Trigonal Pt3GeBi5 from first principles

The starting structure is a calculated one, made by putting other elements into a structure from the Materials Project or the Crystallography Open Database and relaxing it with the learned potential PET-OMat.

Our DFT code relaxed the cell in r2SCAN, with our DFT code's soft PAW datasets, plane waves to 500 eV, Gaussian smearing of 0.1 eV. A copy was also relaxed with PBEsol (our DFT code) and the machine-learned potential PET-OMAD-S.

Computing times, on virtual CPUs of a shared AMD EPYC server
Method | k-points | One run
r2SCAN (our DFT code) | 5×5×5 | 84 s on 1 CPU
r2SCAN (VASP) | 5×5×5 | not given
PBEsol (our DFT code) | 5×5×5 | 43 s on 1 CPU
r2SCAN (our DFT code, second run) | 5×5×5 | 41 s on 1 CPU
HSE06 (our DFT code) | 5×5×5 | 70 s on 6 CPUs
HSE12 (our DFT code) | 5×5×5 | 72 s on 6 CPUs
PET-OMAD-S | n/a | under 1 s on 1 CPU
One run is the wall time to compute the 9-atom cell from scratch, at fixed geometry with those k-points, plus any analysis of its bands, orbitals and charges, which differs between methods.

The density of states is a broadened average over interpolated bands, and can be 20% or more from the value at the Fermi level itself.

data_Pt3GeBi5
_symmetry_space_group_name_H-M 'P31m'
_symmetry_Int_Tables_number 157
_cell_length_a 6.592
_cell_length_b 6.592
_cell_length_c 6.082
_cell_angle_alpha 90
_cell_angle_beta 90
_cell_angle_gamma 120
loop_
_atom_site_label
_atom_site_fract_x
_atom_site_fract_y
_atom_site_fract_z
Ge1 0 0 0.7011
Pt1 0 0.7383 0.9992
Bi1 0.3333 0.6667 0.7867
Bi2 0 0.3763 0.2837

At 0 K, PBEsol finds no imaginary vibration at the zone centre.

Property | Method and value
Formation energy (eV/atom) | r2SCAN gives −0.210, PBEsol gives −0.231, PET-OMAD-S gives −0.235
Volume per atom (Å³) | r2SCAN gives 25.43, PBEsol gives 24.35, PET-OMAD-S gives 24.39
Bulk modulus (GPa) | PBEsol gives 66, PET-OMAD-S gives 64
Density of states at E_F (states/eV per atom) | r2SCAN gives 0.46, PBEsol gives 0.47
Highest phonon at Γ (cm⁻¹) | PBEsol gives 218, PET-OMAD-S gives 213

It has no band gap in r2SCAN. It has none in HSE06 or HSE12 either. With 7×7×7 k-points in place of 5×5×5, r2SCAN gives a density of states at E_F of 0.39 states/eV per atom.